Crystal record: Ba2Zn3 (R-3m)

This crystal was modelled from Ba2Au3 (R-3m) by replacing Au by Zn.

VASP relaxed the cell in r2SCAN, with PBE PAW potentials (Zn, Ba_sv_GW), a 520 eV cutoff, Gaussian smearing of 0.1 eV. A copy was also relaxed with PBEsol (VASP) and the machine-learned potential MACE-MPA-0.

Computing times, on virtual CPUs of a shared Intel Xeon server
Method | k-points | One run
r2SCAN (VASP) | 10×10×10 | not given
r2SCAN (GPAW) | 10×10×10 | 50 min on 8 CPUs
PBEsol (VASP) | 10×10×10 | not given
OFR2 (VASP) | 10×10×10 | not given
MACE-MPA-0 | n/a | under 1 s on 1 CPU
One run is the wall time to compute the 5-atom cell from scratch, at fixed geometry with those k-points, plus any analysis of its bands, orbitals and charges, which differs between methods.

A machine-learned potential finds that this structure, once disturbed, distorts and gains at least 46 meV per atom. The density of states is a broadened average over interpolated bands, and can be 20% or more from the value at the Fermi level itself.

The crystal is trigonal (R-3m). Its primitive cell in POSCAR format:
Ba2Zn3
1.0
4.7274 0 0
-2.3637 -4.0941 0
0 2.7294 -8.6224
Ba Zn
2 3
Direct
0.582 0.164 0.7461
0.418 0.836 0.2539
0 0 0
0.8342 0.6683 0.5025
0.1658 0.3317 0.4975

Property | Method and value
Formation energy (eV/atom) | r2SCAN gives −0.109, PBEsol gives −0.071, MACE-MPA-0 gives −0.129
Volume per atom (Å³) | r2SCAN gives 33.38, PBEsol gives 31.43, MACE-MPA-0 gives 34.34
Bulk modulus (GPa) | MACE-MPA-0 gives 18
Density of states at E_F (states/eV per atom) | r2SCAN gives 1.08, PBEsol gives 1.10

It has no band gap in r2SCAN.

At 0 K, MACE-MPA-0 finds no imaginary vibration in a supercell of 20 atoms.